Trigonal AlB7P8 from first principles

This crystal was built from BP (P63mc) by replacing 12.5% of the B by Al in an ordered pattern.

The geometry is from r2SCAN (VASP, 520 eV cutoff) under symmetry constraints. Single-point runs followed with the hybrid HSE06 (VASP).

Computing times, on virtual CPUs of a shared AMD EPYC server
Method | k-points | One run
r2SCAN (VASP) | 5×5×5 | 5.1 min on 1 CPU
SCAN (VASP) | 5×5×5 | 4.7 min on 1 CPU
SOGGA11-X (VASP) | 3×3×3 | 9.8 min on 4 CPUs
HSE06 (VASP) | 3×3×3 | 6.7 min on 4 CPUs
One run is the wall time to compute the 16-atom cell from scratch, at fixed geometry with those k-points, plus any analysis of its bands, orbitals and charges, which differs between methods.

The formation energy's elemental references include orthorhombic P. For the thermal conductivity, force constants were fitted to randomly displaced supercells, with k-meshes of their own, for the phonons' Boltzmann equation with three-phonon, four-phonon and isotope scattering. The crystal is perfect, ordered and at its 0 K volume, and conduction and scattering by electrons are left out. With r2SCAN or PBEsol, half of about 90 measured crystals came within a fifth and nine in ten within a factor of 2, not counting the softest and most anharmonic, for which no value is given. Where no program gave Born charges under r2SCAN, PBEsol's were used, which in eleven tests changed a value by up to 4%. A random alloy can conduct several times less than an ordered one, and tens of times less if its masses differ widely. A learned potential lacks long-range dipole forces, and is typically 10 to 25% from DFT.

data_AlB7P8
_symmetry_space_group_name_H-M 'P3m1'
_symmetry_Int_Tables_number 156
_cell_length_a 6.565
_cell_length_b 6.565
_cell_length_c 5.444
_cell_angle_alpha 90
_cell_angle_beta 90
_cell_angle_gamma 120
loop_
_atom_site_label
_atom_site_fract_x
_atom_site_fract_y
_atom_site_fract_z
Al1 0 0 0.0091
B1 0.0018 0.5009 0.9978
B2 0.1711 0.3422 0.5017
B3 0.6667 0.3333 0.4952
P1 0 0 0.4203
P2 0.0002 0.5001 0.3692
P3 0.1814 0.3628 0.8643
P4 0.6667 0.3333 0.8699

At 0 K, r2SCAN finds no imaginary vibration at the zone centre. Its r2SCAN energy of mixing from BP and AlP in the P63mc structure is +152 meV/atom.

Property | r2SCAN | HSE06
Band gap (eV) | 0.88 | 1.39
Formation energy (eV/atom) | −0.361 | n/a
Volume per atom (Å³) | 12.70 | n/a
Mean lattice thermal conductivity at 300 K (W/(m K)) | 123.5 | n/a

In r2SCAN the gap is direct in this ordered cell; the valence edge is mainly P p and B p. SOGGA11-X typically makes a semiconductor's gap 1.6 eV too wide. The hybrid SOGGA11-X in the program VASP disagrees on the band gap, giving 3.07 eV. PBEsol in the program VASP disagrees on the band gap, giving 0.48 eV.